Computed properties of Ta3Co4Al (P4/mmm)

Ta3Co4Al was built from Ti3Co4Al (P4/mmm) by replacing Ti by Ta.

How was it computed?
We optimised the atoms and lattice with plane-wave r2SCAN in VASP, keeping the symmetry. We then ran rev-vdW-DF2+SOC (VASP) on the result. For comparison we relaxed it with PBEsol (VASP) and the machine-learned potential MACE-MPA-0.

Computing times, on virtual CPUs of a shared Intel Xeon server
Method | k-points | One run
r2SCAN (VASP) | 9×9×6 | not given
r2SCAN (GPAW) | 9×9×6 | 2.2 min on 8 CPUs
PBEsol (VASP) | 9×9×6 | not given
rev-vdW-DF2+SOC (VASP) | 9×9×6 | not given
SCAN (VASP) | 9×9×6 | not given
MS0 (VASP) | 9×9×6 | not given
MACE-MPA-0 | n/a | under 1 s on 1 CPU
PBEsol+DMFT (w2dynamics) | 10×10×6 | not given
One run is the wall time to compute the 8-atom cell from scratch, at fixed geometry with those k-points, plus any analysis of its bands, orbitals and charges, which differs between methods. DMFT's k-points and times are for primitive cells, which can have fewer atoms, and one run covers its bands and all the iterations of its loop.

The properties listed below are for a state with no moment on Co. The density of states is a broadened average over interpolated bands, and can be 20% or more from the value at the Fermi level itself.

Where are the atoms?
The crystal is tetragonal (P4/mmm). Its primitive cell in POSCAR format:
Ta3Co4Al
1.0
3.9617 0 0
0 3.9617 0
0 0 6.7544
Al Ta Co
1 3 4
Direct
0.5 0.5 0.5
0 0 0
0 0 0.5
0.5 0.5 0
0 0.5 0.275
0 0.5 0.725
0.5 0 0.275
0.5 0 0.725

What does the calculation predict?
Property | r2SCAN | PBEsol | rev-vdW-DF2+SOC | MACE-MPA-0
Formation energy (eV/atom) | −0.214 | −0.322 | n/a | −0.303
Volume per atom (Å³) | 13.25 | 13.08 | n/a | 13.61
Bulk modulus (GPa) | n/a | n/a | n/a | 223
Density of states at E_F (states/eV per atom) | 0.58 | 0.68 | 0.68 | n/a

It has no band gap in r2SCAN, and the states at the Fermi level are mainly Co d and Ta d. The force field EAM disagrees on the bulk modulus, giving 165 GPa. Dynamical mean-field theory (PBEsol+DMFT in w2dynamics; U = 7.3 eV and J = 0.88 eV on Co d) describes the paramagnet at 600 K. Such results depend on U and J. The paramagnet is a Fermi liquid. It has a mass enhancement of 1.3 and no large unscreened d moment.

What is known of its stability?
At 0 K, MACE-MPA-0 finds no imaginary vibration in a supercell of 64 atoms.